Relaxed structures: InAl3BAs5

In InAl3BAs5, every In atom was replaced by Ga or Sb. Each began in the structure of InAl3BAs5, and the atoms and the lattice relaxed within its symmetry.

GaAl3BAs5 (R3m), relaxed in PBEsol:
{"group": "R3m", "cell": {"a": 3.888, "c": 48.111}, "sites": [["Al", "3a", 0, 0, 0.5963], ["Al", "3a", 0, 0, 0.8036], ["Al", "3a", 0, 0, 0.9989], ["As", "3a", 0, 0, 0.0498], ["As", "3a", 0, 0, 0.2444], ["As", "3a", 0, 0, 0.452], ["As", "3a", 0, 0, 0.6471], ["As", "3a", 0, 0, 0.8549], ["B", "3a", 0, 0, 0.2014], ["Ga", "3a", 0, 0, 0.4014]]}

SbAl3BAs5 (R3m), unstable to distortion according to a learned potential, relaxed in PBEsol:
{"group": "R3m", "cell": {"a": 3.856, "c": 52.354}, "sites": [["Al", "3a", 0, 0, 0.5947], ["Al", "3a", 0, 0, 0.8116], ["Al", "3a", 0, 0, 0.992], ["As", "3a", 0, 0, 0.0395], ["As", "3a", 0, 0, 0.2441], ["As", "3a", 0, 0, 0.4608], ["As", "3a", 0, 0, 0.6418], ["As", "3a", 0, 0, 0.8591], ["B", "3a", 0, 0, 0.2044], ["Sb", "3a", 0, 0, 0.4022]]}

GaAl3BAs5 (R3m), held on the lattice of InAl3BAs5, relaxed in r2SCAN:
{"group": "R3m", "cell": {"a": 3.961, "c": 49.004}, "sites": [["Al", "3a", 0, 0, 0.0012], ["Al", "3a", 0, 0, 0.1967], ["Al", "3a", 0, 0, 0.4037], ["As", "3a", 0, 0, 0.1453], ["As", "3a", 0, 0, 0.3528], ["As", "3a", 0, 0, 0.5479], ["As", "3a", 0, 0, 0.7552], ["As", "3a", 0, 0, 0.9503], ["B", "3a", 0, 0, 0.7981], ["Ga", "3a", 0, 0, 0.5988]]}

GaAl3BAs5 (R3m), held on the lattice of InAl3BAs5, relaxed in PBEsol:
{"group": "R3m", "cell": {"a": 3.947, "c": 48.984}, "sites": [["Al", "3a", 0, 0, 0.0012], ["Al", "3a", 0, 0, 0.1964], ["Al", "3a", 0, 0, 0.4038], ["As", "3a", 0, 0, 0.1451], ["As", "3a", 0, 0, 0.3529], ["As", "3a", 0, 0, 0.548], ["As", "3a", 0, 0, 0.7556], ["As", "3a", 0, 0, 0.9502], ["B", "3a", 0, 0, 0.7983], ["Ga", "3a", 0, 0, 0.5987]]}
